Trigonal CsKBaMnBr6 from first principles

This crystal was modelled from Cs2SrMnBr6 (P-3m1) by replacing Sr by Ba, then replacing 50% of the Cs by K in an ordered pattern.

Method
Structure relaxed by HSE06 in our DFT code. Relaxed separately: r2SCAN (our DFT code) and the machine-learned potential MACE-MPA-0.

Computing times, on virtual CPUs of a shared Intel Xeon server
Method | k-points | One run
HSE06 (our DFT code) | 4×4×3 | 2.9 min on 4 CPUs
r2SCAN (our DFT code) | 4×4×3 | 2.8 min on 1 CPU
SCAN+rVV10 (VASP) | 4×4×3 | not given
rSCAN (Quantum ESPRESSO) | 4×4×3 | not given
B1WC (VASP) | 2×2×2 | not given
MACE-MPA-0 | n/a | under 1 s on 1 CPU
PBEsol+DMFT (w2dynamics) | 4×6×6 | not given
One run is the wall time to compute the 10-atom cell from scratch, at fixed geometry with those k-points, plus any analysis of its bands, orbitals and charges, which differs between methods. DMFT's k-points and times are for primitive cells, which can have fewer atoms, and one run covers its bands and all the iterations of its loop.

A machine-learned potential finds that this structure, once disturbed, distorts and gains at least 13 meV per atom. The formation energy's elemental references include the Br2 molecule and antiferromagnetic fcc Mn. Bulk CsKBaMnBr6 was computed with parallel spins. At its relaxed geometry under PBEsol, the lower of two antiparallel starts ends within 15 meV per magnetic atom, so the true order is left open.

Structure
The crystal is trigonal (P3m1). Its primitive cell in fractional coordinates:
a, b, c = 7.906, 7.906, 7.808 Å; α, β, γ = 90°, 90°, 120°
Mn 0 0 0.491
Br 0.1609 0.8391 0.699
Br 0.8389 0.1611 0.2895
Br 0.1609 0.3218 0.699
Br 0.8389 0.6779 0.2895
Br 0.6782 0.8391 0.699
Br 0.3221 0.1611 0.2895
Ba 0 0 0.9964
K 0.3333 0.6667 0.3994
Cs 0.6667 0.3333 0.6475

Properties
Property | HSE06 | r2SCAN | MACE-MPA-0
Band gap (eV) | 4.23 | 3.05 | n/a
Formation energy (eV/atom) | −1.901 | −1.997 | −1.738
Spin moment per atom (μB) | 0.50 | 0.50 | n/a
Volume per atom (Å³) | 42.27 | 40.93 | 42.70
Harmonic-mean electron mass (m_e) | n/a | 1.360 | n/a

PBEsol in our DFT code disagrees on the harmonic-mean electron mass, giving 1.881 m_e. LDA in the program GPAW disagrees on the band gap, giving 1.72 eV. Dynamical mean-field theory (PBEsol+DMFT in w2dynamics; U = 6.8 eV and J = 0.76 eV on Mn d; a static U of 3 eV on Br p) describes the paramagnet at 600 K. Such results depend on U and J, and a gap is typically 0.6 eV off. The paramagnet is an insulator, whose states are 30% Mn d just below the gap and 1% just above. It has a gap of about 4.1 eV and unscreened d moments of up to 4.9 μB.

Stability
At 0 K, HSE06 finds it unstable, with imaginary vibration at the zone centre (down to 32i cm⁻¹).